Relaxed structures: TiO2

In TiO2, every Ti atom was replaced by Nb or Hf. Each began in the structure of TiO2, and the atoms and the lattice relaxed within its symmetry.

NbO2 (C2/m), relaxed in r2SCAN (VASP):
{"group": "C2/m", "cell": {"a": 11.953, "b": 4.079, "c": 6.717, "beta": 105.28}, "sites": [["Nb", "4i", 0.1051, 0, 0.206], ["Nb", "4i", 0.2187, 0, 0.7895], ["O", "4i", 0.0688, 0, 0.8836], ["O", "4i", 0.1066, 0.5, 0.2079], ["O", "4i", 0.153, 0, 0.5085], ["O", "4i", 0.2262, 0.5, 0.8467]]}

NbO2 (C2/m), relaxed in PBEsol (VASP):
{"group": "C2/m", "cell": {"a": 12.1, "b": 4.067, "c": 6.588, "beta": 106.54}, "sites": [["Nb", "4i", 0.1076, 0, 0.2019], ["Nb", "4i", 0.2181, 0, 0.7995], ["O", "4i", 0.0645, 0, 0.8694], ["O", "4i", 0.1092, 0.5, 0.2005], ["O", "4i", 0.1554, 0, 0.5064], ["O", "4i", 0.2216, 0.5, 0.8375]]}

NbO2 (C2/m), relaxed in LDA (Quantum ESPRESSO):
{"group": "C2/m", "cell": {"a": 12.031, "b": 4.044, "c": 6.538, "beta": 106.54}, "sites": [["Nb", "4i", 0.1072, 0, 0.2016], ["Nb", "4i", 0.2187, 0, 0.8011], ["O", "4i", 0.0646, 0, 0.8683], ["O", "4i", 0.1085, 0.5, 0.1992], ["O", "4i", 0.156, 0, 0.5064], ["O", "4i", 0.2217, 0.5, 0.8374]]}

HfO2 (C2/m), relaxed in r2SCAN (VASP):
{"group": "C2/m", "cell": {"a": 13.076, "b": 3.95, "c": 6.961, "beta": 107.1}, "sites": [["Hf", "4i", 0.101, 0, 0.2106], ["Hf", "4i", 0.1936, 0, 0.7882], ["O", "4i", 0.0592, 0, 0.8774], ["O", "4i", 0.1307, 0, 0.5037], ["O", "4i", 0.1431, 0.5, 0.207], ["O", "4i", 0.2391, 0.5, 0.8536]]}

HfO2 (C2/m), relaxed in LDA (Quantum ESPRESSO):
{"group": "C2/m", "cell": {"a": 12.989, "b": 3.92, "c": 6.909, "beta": 107.11}, "sites": [["Hf", "4i", 0.1013, 0, 0.2097], ["Hf", "4i", 0.1937, 0, 0.7892], ["O", "4i", 0.0592, 0, 0.8782], ["O", "4i", 0.1301, 0, 0.5035], ["O", "4i", 0.1435, 0.5, 0.2071], ["O", "4i", 0.2397, 0.5, 0.8555]]}

HfO2 (C2/m), held on the lattice of TiO2, relaxed in LDA (Quantum ESPRESSO):
{"group": "C2/m", "cell": {"a": 12.075, "b": 3.704, "c": 6.476, "beta": 106.96}, "sites": [["Hf", "4i", 0.1036, 0, 0.2231], ["Hf", "4i", 0.1899, 0, 0.7796], ["O", "4i", 0.0612, 0, 0.8937], ["O", "4i", 0.0924, 0, 0.506], ["O", "4i", 0.1541, 0.5, 0.2773], ["O", "4i", 0.2371, 0.5, 0.8569]]}
